Relaxed structures: Ca3SnO

In Ca3SnO, every Ca atom was replaced by Zn or Cd. Each began in the structure of Ca3SnO, and the atoms and the lattice relaxed within its symmetry.

Ca3SnO (Pm-3m), relaxed in PBEsol (VASP):
{"group": "Pm-3m", "cell": {"a": 4.78}, "sites": [["Ca", "3c", 0, 0.5, 0.5], ["O", "1b", 0.5, 0.5, 0.5], ["Sn", "1a", 0, 0, 0]]}

Ca3SnO (Pm-3m), relaxed in OFR2 (VASP):
{"group": "Pm-3m", "cell": {"a": 4.783}, "sites": [["Ca", "3c", 0, 0.5, 0.5], ["O", "1b", 0.5, 0.5, 0.5], ["Sn", "1a", 0, 0, 0]]}

Ca3SnO (Pm-3m), relaxed in optB88-vdW (SIESTA):
{"group": "Pm-3m", "cell": {"a": 4.815}, "sites": [["Ca", "3c", 0, 0.5, 0.5], ["O", "1b", 0.5, 0.5, 0.5], ["Sn", "1a", 0, 0, 0]]}

Zn3SnO (Pm-3m), unstable to distortion according to a learned potential, relaxed in PBEsol (VASP):
{"group": "Pm-3m", "cell": {"a": 4.268}, "sites": [["O", "1b", 0.5, 0.5, 0.5], ["Sn", "1a", 0, 0, 0], ["Zn", "3c", 0, 0.5, 0.5]]}

Zn3SnO (Pm-3m), unstable to distortion according to a learned potential, relaxed in OFR2 (VASP):
{"group": "Pm-3m", "cell": {"a": 4.261}, "sites": [["O", "1b", 0.5, 0.5, 0.5], ["Sn", "1a", 0, 0, 0], ["Zn", "3c", 0, 0.5, 0.5]]}

Zn3SnO (Pm-3m), unstable to distortion according to a learned potential, relaxed in HSE06 (VASP):
{"group": "Pm-3m", "cell": {"a": 4.302}, "sites": [["O", "1b", 0.5, 0.5, 0.5], ["Sn", "1a", 0, 0, 0], ["Zn", "3c", 0, 0.5, 0.5]]}

Zn3SnO (Pm-3m), unstable to distortion according to a learned potential, relaxed in optB88-vdW (SIESTA):
{"group": "Pm-3m", "cell": {"a": 4.312}, "sites": [["O", "1b", 0.5, 0.5, 0.5], ["Sn", "1a", 0, 0, 0], ["Zn", "3c", 0, 0.5, 0.5]]}

Cd3SnO (Pm-3m), unstable to distortion according to a learned potential, relaxed in PBEsol (VASP) (doubtful):
{"group": "Pm-3m", "cell": {"a": 4.634}, "sites": [["Cd", "3c", 0, 0.5, 0.5], ["O", "1b", 0.5, 0.5, 0.5], ["Sn", "1a", 0, 0, 0]]}

Cd3SnO (Pm-3m), unstable to distortion according to a learned potential, relaxed in r2SCAN (VASP):
{"group": "Pm-3m", "cell": {"a": 4.665}, "sites": [["Cd", "3c", 0, 0.5, 0.5], ["O", "1b", 0.5, 0.5, 0.5], ["Sn", "1a", 0, 0, 0]]}

Cd3SnO (Pm-3m), unstable to distortion according to a learned potential, relaxed in OFR2 (VASP):
{"group": "Pm-3m", "cell": {"a": 4.637}, "sites": [["Cd", "3c", 0, 0.5, 0.5], ["O", "1b", 0.5, 0.5, 0.5], ["Sn", "1a", 0, 0, 0]]}

Cd3SnO (Pm-3m), unstable to distortion according to a learned potential, relaxed in HSE06 (VASP):
{"group": "Pm-3m", "cell": {"a": 4.672}, "sites": [["Cd", "3c", 0, 0.5, 0.5], ["O", "1b", 0.5, 0.5, 0.5], ["Sn", "1a", 0, 0, 0]]}

Cd3SnO (Pm-3m), unstable to distortion according to a learned potential, relaxed in optB88-vdW (SIESTA):
{"group": "Pm-3m", "cell": {"a": 4.71}, "sites": [["Cd", "3c", 0, 0.5, 0.5], ["O", "1b", 0.5, 0.5, 0.5], ["Sn", "1a", 0, 0, 0]]}

Cd3SnO (Pm-3m), held on the lattice of Ca3SnO, relaxed in PBEsol (VASP):
{"group": "Pm-3m", "cell": {"a": 4.779}, "sites": [["Cd", "3c", 0, 0.5, 0.5], ["O", "1b", 0.5, 0.5, 0.5], ["Sn", "1a", 0, 0, 0]]}

Cd3SnO (Pm-3m), held on the lattice of Ca3SnO, relaxed in r2SCAN (VASP):
{"group": "Pm-3m", "cell": {"a": 4.827}, "sites": [["Cd", "3c", 0, 0.5, 0.5], ["O", "1b", 0.5, 0.5, 0.5], ["Sn", "1a", 0, 0, 0]]}

Cd3SnO (Pm-3m), held on the lattice of Ca3SnO, relaxed in OFR2 (VASP):
{"group": "Pm-3m", "cell": {"a": 4.783}, "sites": [["Cd", "3c", 0, 0.5, 0.5], ["O", "1b", 0.5, 0.5, 0.5], ["Sn", "1a", 0, 0, 0]]}

Cd3SnO (Pm-3m), held on the lattice of Ca3SnO, relaxed in HSE06 (VASP):
{"group": "Pm-3m", "cell": {"a": 4.833}, "sites": [["Cd", "3c", 0, 0.5, 0.5], ["O", "1b", 0.5, 0.5, 0.5], ["Sn", "1a", 0, 0, 0]]}

Cd3SnO (Pm-3m), held on the lattice of Ca3SnO, relaxed in optB88-vdW (SIESTA):
{"group": "Pm-3m", "cell": {"a": 4.815}, "sites": [["Cd", "3c", 0, 0.5, 0.5], ["O", "1b", 0.5, 0.5, 0.5], ["Sn", "1a", 0, 0, 0]]}
